Relaxed structures: FePt2Ni

The amount of Cd in FePt2Ni was varied, by putting it in place of one Ni atom in cells of 32 and 16 atoms. In each cell the atoms and the lattice relaxed.

FePt2Ni (P4/mmm), spin-polarized, relaxed in HSEsol:
{"group": "P4/mmm", "cell": {"a": 3.847, "c": 3.616}, "sites": [["Fe", "1a", 0, 0, 0], ["Ni", "1c", 0.5, 0.5, 0], ["Pt", "2e", 0, 0.5, 0.5]]}

Cd substituting for Ni in FePt2Ni (P4/mmm), 12.5% Cd, spin-polarized, relaxed in r2SCAN:
{"group": "I4/mmm", "cell": {"a": 7.767, "c": 14.634}, "sites": [["Cd", "2a", 0, 0, 0], ["Fe", "8f", 0.25, 0.25, 0.25], ["Fe", "8h", 0.2418, 0.2418, 0.5], ["Ni", "2b", 0, 0, 0.5], ["Ni", "4c", 0, 0.5, 0], ["Ni", "4d", 0, 0.5, 0.25], ["Ni", "4e", 0, 0, 0.2495], ["Pt", "16n", 0, 0.2492, 0.3743], ["Pt", "16n", 0, 0.2553, 0.1286]]}

Cd substituting for Ni in FePt2Ni (P4/mmm), 12.5% Cd, spin-polarized, relaxed in PBEsol:
{"group": "I4/mmm", "cell": {"a": 7.668, "c": 14.642}, "sites": [["Cd", "2a", 0, 0, 0], ["Fe", "8f", 0.25, 0.25, 0.25], ["Fe", "8h", 0.242, 0.242, 0.5], ["Ni", "2b", 0, 0, 0.5], ["Ni", "4c", 0, 0.5, 0], ["Ni", "4d", 0, 0.5, 0.25], ["Ni", "4e", 0, 0, 0.2497], ["Pt", "16n", 0, 0.2494, 0.3744], ["Pt", "16n", 0, 0.2552, 0.1285]]}

Cd substituting for Ni in FePt2Ni (P4/mmm), 12.5% Cd, spin-polarized, relaxed in HSE06:
{"group": "I4/mmm", "cell": {"a": 7.83, "c": 14.646}, "sites": [["Cd", "2b", 0, 0, 0.5], ["Fe", "8f", 0.25, 0.25, 0.25], ["Fe", "8h", 0.2409, 0.2409, 0], ["Ni", "2a", 0, 0, 0], ["Ni", "4c", 0, 0.5, 0], ["Ni", "4d", 0, 0.5, 0.25], ["Ni", "4e", 0, 0, 0.2515], ["Pt", "16n", 0, 0.248, 0.126], ["Pt", "16n", 0, 0.2554, 0.3725]]}

Cd substituting for Ni in FePt2Ni (P4/mmm), 12.5% Cd, spin-polarized, relaxed in HSEsol:
{"group": "I4/mmm", "cell": {"a": 7.745, "c": 14.531}, "sites": [["Cd", "2b", 0, 0, 0.5], ["Fe", "8f", 0.25, 0.25, 0.25], ["Fe", "8h", 0.241, 0.241, 0], ["Ni", "2a", 0, 0, 0], ["Ni", "4c", 0, 0.5, 0], ["Ni", "4d", 0, 0.5, 0.25], ["Ni", "4e", 0, 0, 0.2511], ["Pt", "16n", 0, 0.2483, 0.1259], ["Pt", "16n", 0, 0.2555, 0.3724]]}

Cd substituting for Ni in FePt2Ni (P4/mmm), 25% Cd, spin-polarized, relaxed in r2SCAN:
{"group": "I4/mmm", "cell": {"a": 7.824, "c": 7.354}, "sites": [["Cd", "2a", 0, 0, 0], ["Fe", "8h", 0.2433, 0.2433, 0.5], ["Ni", "2b", 0, 0, 0.5], ["Ni", "4c", 0, 0.5, 0], ["Pt", "16n", 0, 0.2548, 0.2575]]}

Cd substituting for Ni in FePt2Ni (P4/mmm), 25% Cd, spin-polarized, relaxed in PBEsol:
{"group": "I4/mmm", "cell": {"a": 7.731, "c": 7.339}, "sites": [["Cd", "2a", 0, 0, 0], ["Fe", "8h", 0.2435, 0.2435, 0.5], ["Ni", "2b", 0, 0, 0.5], ["Ni", "4c", 0, 0.5, 0], ["Pt", "16n", 0, 0.2547, 0.2574]]}

Cd substituting for Ni in FePt2Ni (P4/mmm), 25% Cd, spin-polarized, relaxed in HSE06:
{"group": "I4/mmm", "cell": {"a": 7.877, "c": 7.356}, "sites": [["Cd", "2a", 0, 0, 0], ["Fe", "8h", 0.2424, 0.2424, 0.5], ["Ni", "2b", 0, 0, 0.5], ["Ni", "4c", 0, 0.5, 0], ["Pt", "16n", 0, 0.2542, 0.2549]]}

Cd substituting for Ni in FePt2Ni (P4/mmm), 25% Cd, spin-polarized, relaxed in HSEsol:
{"group": "I4/mmm", "cell": {"a": 7.792, "c": 7.293}, "sites": [["Cd", "2a", 0, 0, 0], ["Fe", "8h", 0.2429, 0.2429, 0.5], ["Ni", "2b", 0, 0, 0.5], ["Ni", "4c", 0, 0.5, 0], ["Pt", "16n", 0, 0.2542, 0.2559]]}
